Relaxed structures: Mg3Zn4O7

Biaxial strain was applied to Mg3Zn4O7 in the (11-20) plane. Positive strain is tensile. Indices refer to the conventional cell of the ordered crystal (R3m). On the cubic axes of the simpler crystal in which Mg and Zn aren't told apart, (11-20) is of the type {110}. The atoms and the rest of the lattice relaxed, so that the only stress is the imposed one.

Mg3Zn4O7 (R3m), -1% biaxial strain in the (11-20) plane, relaxed in PBE (VASP):
{"group": "Cm", "cell": {"a": 5.604, "b": 3.296, "c": 18.551, "beta": 95.78}, "sites": [["Mg", "2a", 0.143, 0, 0.4292], ["Mg", "2a", 0.2173, 0.5, 0.1444], ["Mg", "2a", 0.4301, 0, 0.2867], ["O", "2a", 0.0323, 0.5, 0.6058], ["O", "2a", 0.106, 0, 0.3216], ["O", "2a", 0.1785, 0.5, 0.0371], ["O", "2a", 0.2483, 0, 0.7493], ["O", "2a", 0.3181, 0.5, 0.4619], ["O", "2a", 0.3932, 0, 0.1791], ["O", "2a", 0.4635, 0.5, 0.8928], ["Zn", "2a", 0.0026, 0, 0.0008], ["Zn", "2a", 0.0728, 0.5, 0.7139], ["Zn", "2a", 0.288, 0, 0.8574], ["Zn", "2a", 0.3565, 0.5, 0.57]]}

Mg3Zn4O7 (R3m), +1% biaxial strain in the (11-20) plane, relaxed in PBE (VASP):
{"group": "Cm", "cell": {"a": 5.717, "b": 3.242, "c": 18.926, "beta": 95.78}, "sites": [["Mg", "2a", 0.1427, 0, 0.4288], ["Mg", "2a", 0.2125, 0.5, 0.1439], ["Mg", "2a", 0.4275, 0, 0.2863], ["O", "2a", 0.0379, 0.5, 0.6063], ["O", "2a", 0.1082, 0, 0.3221], ["O", "2a", 0.1796, 0.5, 0.0376], ["O", "2a", 0.2517, 0, 0.7498], ["O", "2a", 0.3228, 0.5, 0.4625], ["O", "2a", 0.3932, 0, 0.1797], ["O", "2a", 0.4653, 0.5, 0.8933], ["Zn", "2a", 0.0704, 0.5, 0.7133], ["Zn", "2a", 0.2839, 0, 0.8568], ["Zn", "2a", 0.3565, 0.5, 0.5694], ["Zn", "2a", 0.4979, 0.5, 0.0001]]}

Mg3Zn4O7 (R3m), +2% biaxial strain in the (11-20) plane, relaxed in PBE (VASP):
{"group": "Cm", "cell": {"a": 5.773, "b": 3.217, "c": 19.113, "beta": 95.78}, "sites": [["Mg", "2a", 0.1422, 0, 0.4286], ["Mg", "2a", 0.2108, 0.5, 0.1438], ["Mg", "2a", 0.4264, 0, 0.2861], ["O", "2a", 0.0397, 0.5, 0.6065], ["O", "2a", 0.109, 0, 0.3223], ["O", "2a", 0.1801, 0.5, 0.0378], ["O", "2a", 0.2533, 0, 0.75], ["O", "2a", 0.3244, 0.5, 0.4628], ["O", "2a", 0.3933, 0, 0.1799], ["O", "2a", 0.4663, 0.5, 0.8935], ["Zn", "2a", 0.0697, 0.5, 0.7131], ["Zn", "2a", 0.2826, 0, 0.8565], ["Zn", "2a", 0.3561, 0.5, 0.5692], ["Zn", "2a", 0.4961, 0.5, 0.9998]]}

Mg3Zn4O7 (R3m), +2% biaxial strain in the (11-20) plane, other dimensions held, relaxed in PBE (VASP):
{"group": "Cm", "cell": {"a": 5.773, "b": 3.268, "c": 19.113, "beta": 95.78}, "sites": [["Mg", "2a", 0.1424, 0, 0.4289], ["Mg", "2a", 0.2127, 0.5, 0.1438], ["Mg", "2a", 0.4275, 0, 0.2863], ["O", "2a", 0.0374, 0.5, 0.6064], ["O", "2a", 0.1082, 0, 0.3222], ["O", "2a", 0.1799, 0.5, 0.0374], ["O", "2a", 0.2515, 0, 0.7498], ["O", "2a", 0.3226, 0.5, 0.4627], ["O", "2a", 0.3933, 0, 0.1796], ["O", "2a", 0.4657, 0.5, 0.8931], ["Zn", "2a", 0.0702, 0.5, 0.7134], ["Zn", "2a", 0.2844, 0, 0.8567], ["Zn", "2a", 0.356, 0.5, 0.5696], ["Zn", "2a", 0.4983, 0.5, 0.9999]]}
